Relaxed structures: Sc2Sb

In Sc2Sb, every Sb atom was replaced by Sn or Pb. Each began in the structure of Sc2Sb, and the atoms and the lattice relaxed within its symmetry.

Sc2Sb (P4/nmm), relaxed in r2SCAN (VASP):
{"group": "P4/nmm", "origin": 2, "cell": {"a": 4.225, "c": 7.823}, "sites": [["Sb", "2c", 0.25, 0.25, 0.2801], ["Sc", "2a", 0.25, 0.75, 0], ["Sc", "2c", 0.25, 0.25, 0.6562]]}

Sc2Sb (P4/nmm), relaxed in PBEsol (VASP):
{"group": "P4/nmm", "origin": 2, "cell": {"a": 4.168, "c": 7.762}, "sites": [["Sb", "2c", 0.25, 0.25, 0.2793], ["Sc", "2a", 0.25, 0.75, 0], ["Sc", "2c", 0.25, 0.25, 0.655]]}

Sc2Sb (P4/nmm), relaxed in OFR2 (VASP):
{"group": "P4/nmm", "origin": 2, "cell": {"a": 4.194, "c": 7.759}, "sites": [["Sb", "2c", 0.25, 0.25, 0.2804], ["Sc", "2a", 0.25, 0.75, 0], ["Sc", "2c", 0.25, 0.25, 0.6564]]}

Sc2Sn (P4/nmm), relaxed in PBEsol (VASP):
{"group": "P4/nmm", "origin": 2, "cell": {"a": 4.215, "c": 7.778}, "sites": [["Sc", "2a", 0.25, 0.75, 0], ["Sc", "2c", 0.25, 0.25, 0.6591], ["Sn", "2c", 0.25, 0.25, 0.2786]]}

Sc2Sn (P4/nmm), relaxed in OFR2 (VASP):
{"group": "P4/nmm", "origin": 2, "cell": {"a": 4.247, "c": 7.761}, "sites": [["Sc", "2a", 0.25, 0.75, 0], ["Sc", "2c", 0.25, 0.25, 0.6595], ["Sn", "2c", 0.25, 0.25, 0.278]]}

Sc2Pb (P4/nmm), relaxed in r2SCAN (VASP):
{"group": "P4/nmm", "origin": 2, "cell": {"a": 4.31, "c": 7.917}, "sites": [["Pb", "2c", 0.25, 0.25, 0.2826], ["Sc", "2a", 0.25, 0.75, 0], ["Sc", "2c", 0.25, 0.25, 0.6638]]}

Sc2Pb (P4/nmm), relaxed in PBEsol (VASP):
{"group": "P4/nmm", "origin": 2, "cell": {"a": 4.254, "c": 7.865}, "sites": [["Pb", "2c", 0.25, 0.25, 0.2832], ["Sc", "2a", 0.25, 0.75, 0], ["Sc", "2c", 0.25, 0.25, 0.6634]]}

Sc2Pb (P4/nmm), relaxed in OFR2 (VASP):
{"group": "P4/nmm", "origin": 2, "cell": {"a": 4.277, "c": 7.843}, "sites": [["Pb", "2c", 0.25, 0.25, 0.2825], ["Sc", "2a", 0.25, 0.75, 0], ["Sc", "2c", 0.25, 0.25, 0.6631]]}

Sc2Pb (P4/nmm), held on the lattice of Sc2Sb, relaxed in r2SCAN (VASP):
{"group": "P4/nmm", "origin": 2, "cell": {"a": 4.225, "c": 7.823}, "sites": [["Pb", "2c", 0.25, 0.25, 0.2839], ["Sc", "2a", 0.25, 0.75, 0], ["Sc", "2c", 0.25, 0.25, 0.6625]]}

Sc2Pb (P4/nmm), held on the lattice of Sc2Sb, relaxed in PBEsol (VASP):
{"group": "P4/nmm", "origin": 2, "cell": {"a": 4.168, "c": 7.762}, "sites": [["Pb", "2c", 0.25, 0.25, 0.2844], ["Sc", "2a", 0.25, 0.75, 0], ["Sc", "2c", 0.25, 0.25, 0.662]]}

Sc2Pb (P4/nmm), held on the lattice of Sc2Sb, relaxed in OFR2 (VASP):
{"group": "P4/nmm", "origin": 2, "cell": {"a": 4.194, "c": 7.759}, "sites": [["Pb", "2c", 0.25, 0.25, 0.2837], ["Sc", "2a", 0.25, 0.75, 0], ["Sc", "2c", 0.25, 0.25, 0.6619]]}
